Relaxed structures: Sc2ZrCo3

One point defect at a time was put into Sc2ZrCo3: Sc vacancy (site 1 of 3); Co-on-Zr antisite. The perfect cell has 36 atoms. Its lattice was held, and the atoms relaxed.

Sc2ZrCo3 (P-3m1), spin-polarized, relaxed in r2SCAN:
{"group": "P-3m1", "cell": {"a": 4.47, "c": 10.948}, "sites": [["Co", "2c", 0, 0, 0.252], ["Co", "2d", "1/3", "2/3", 0.4161], ["Co", "2d", "1/3", "2/3", 0.9141], ["Sc", "1a", 0, 0, 0], ["Sc", "1b", 0, 0, 0.5], ["Sc", "2d", "1/3", "2/3", 0.1624], ["Zr", "2d", "1/3", "2/3", 0.6683]]}

A neutral Sc vacancy (site 1 of 3) in Sc2ZrCo3 (P-3m1), 36-atom cell, spin-polarized, relaxed in r2SCAN:
{"group": "P-31m", "cell": {"a": 7.743, "c": 10.948}, "sites": [["Co", "2e", 0, 0, 0.2627], ["Co", "4h", "1/3", "2/3", 0.2498], ["Co", "6k", 0, 0.3319, 0.5851], ["Co", "6k", 0, 0.3524, 0.0896], ["Sc", "1b", 0, 0, 0.5], ["Sc", "2c", "1/3", "2/3", 0], ["Sc", "2d", "1/3", "2/3", 0.5], ["Sc", "6k", 0, 0.3121, 0.8468], ["Zr", "6k", 0, 0.3395, 0.3299]]}

A neutral Sc vacancy (site 1 of 3) in Sc2ZrCo3 (P-3m1), 36-atom cell, spin-polarized, relaxed in PBEsol:
{"group": "P-31m", "cell": {"a": 7.603, "c": 10.746}, "sites": [["Co", "2e", 0, 0, 0.2667], ["Co", "4h", "1/3", "2/3", 0.2496], ["Co", "6k", 0, 0.332, 0.4146], ["Co", "6k", 0, 0.3595, 0.9086], ["Sc", "1b", 0, 0, 0.5], ["Sc", "2c", "1/3", "2/3", 0], ["Sc", "2d", "1/3", "2/3", 0.5], ["Sc", "6k", 0, 0.3027, 0.1494], ["Zr", "6k", 0, 0.3423, 0.6705]]}

A neutral Co-on-Zr antisite in Sc2ZrCo3 (P-3m1), 36-atom cell, spin-polarized, relaxed in r2SCAN:
{"group": "P31m", "cell": {"a": 7.743, "c": 10.948}, "sites": [["Co", "1a", 0, 0, 0.1004], ["Co", "1a", 0, 0, 0.3305], ["Co", "1a", 0, 0, 0.5731], ["Co", "2b", "1/3", "2/3", 0.087], ["Co", "2b", "1/3", "2/3", 0.5826], ["Co", "3c", 0, 0.3202, 0.4121], ["Co", "3c", 0, 0.3337, 0.9149], ["Co", "3c", 0, 0.6668, 0.7469], ["Co", "3c", 0, 0.6823, 0.2557], ["Sc", "1a", 0, 0, 0.8375], ["Sc", "2b", "1/3", "2/3", 0.8376], ["Sc", "3c", 0, 0.3329, 0.1653], ["Sc", "3c", 0, 0.6673, 0.0007], ["Sc", "3c", 0, 0.6698, 0.4972], ["Zr", "2b", "1/3", "2/3", 0.332], ["Zr", "3c", 0, 0.3335, 0.6673]]}

A neutral Co-on-Zr antisite in Sc2ZrCo3 (P-3m1), 36-atom cell, spin-polarized, relaxed in PBEsol:
{"group": "P31m", "cell": {"a": 7.603, "c": 10.746}, "sites": [["Co", "1a", 0, 0, 0.089], ["Co", "1a", 0, 0, 0.3316], ["Co", "1a", 0, 0, 0.5847], ["Co", "2b", "1/3", "2/3", 0.0885], ["Co", "2b", "1/3", "2/3", 0.5817], ["Co", "3c", 0, 0.3318, 0.7462], ["Co", "3c", 0, 0.3322, 0.2524], ["Co", "3c", 0, 0.6651, 0.4148], ["Co", "3c", 0, 0.6675, 0.915], ["Sc", "1a", 0, 0, 0.8378], ["Sc", "2b", "1/3", "2/3", 0.8383], ["Sc", "3c", 0, 0.3163, 0.492], ["Sc", "3c", 0, 0.3373, 0.0022], ["Sc", "3c", 0, 0.6808, 0.1699], ["Zr", "2b", "1/3", "2/3", 0.332], ["Zr", "3c", 0, 0.6616, 0.6662]]}
